Orthorhombic TiMo2NbSe8 from first principles

The starting structure is that of MoSe2 (P6_3/mmc), with 1/4 of the Mo replaced by Nb and 1/4 of the Mo replaced by Ti in one ordered arrangement.

Structure relaxed by r2SCAN+rVV10 in the program VASP. Also run on that structure: the hybrid HSE06 (VASP) and LDA (Quantum ESPRESSO). Relaxed separately: rev-vdW-DF2 (VASP).

Computing times, on virtual CPUs of a shared Intel Xeon server
Method | k-points | One run
r2SCAN+rVV10 (VASP) | 9×3×6 | not given
rev-vdW-DF2 (VASP) | 9×3×6 | not given
LDA (Quantum ESPRESSO) | 9×3×6 | 6.8 min on 4 CPUs
mBEEF (VASP) | 9×3×6 | not given
HSE06 (VASP) | 10×4×6 | not given
One run is the wall time to compute the 12-atom cell from scratch, at fixed geometry with those k-points, plus any analysis of its bands, orbitals and charges, which differs between methods. HSE06 (VASP) takes its exact exchange from every second k-point along each axis.

HSE06 tends to make a metal's bands too wide and its moments too large, so a GGA is often nearer to measurement. The density of states is a broadened average over interpolated bands, and can be 20% or more from the value at the Fermi level itself.

The crystal is orthorhombic (Pmm2). Its primitive cell in extended XYZ format, in Å:
12
Lattice="3.3827 0 0 0 12.881 0 0 0 5.8968" pbc="T T T"
Ti 1.691 6.44 4.826
Se 0 8.098 3.932
Se 1.691 1.682 4.939
Se 0 4.783 3.932
Se 1.691 11.199 4.939
Se 1.691 8.05 1
Se 0 1.628 1.945
Se 1.691 4.831 1
Se 0 11.253 1.945
Nb 0 0 3.976
Mo 0 6.44 1.997
Mo 1.691 0 0.949

Property | r2SCAN+rVV10 | HSE06 | rev-vdW-DF2 | LDA
Formation energy (eV/atom) | −0.873 | n/a | −0.780 | n/a
Volume per atom (Å³) | 21.41 | n/a | 21.03 | n/a
Density of states within 0.4 eV of E_F (states/eV per atom) | 0.54 | 0.35 | 0.61 | 0.61

It has no band gap in r2SCAN+rVV10, and the states at the Fermi level are mainly Mo d and Se p. It has none in HSE06 either.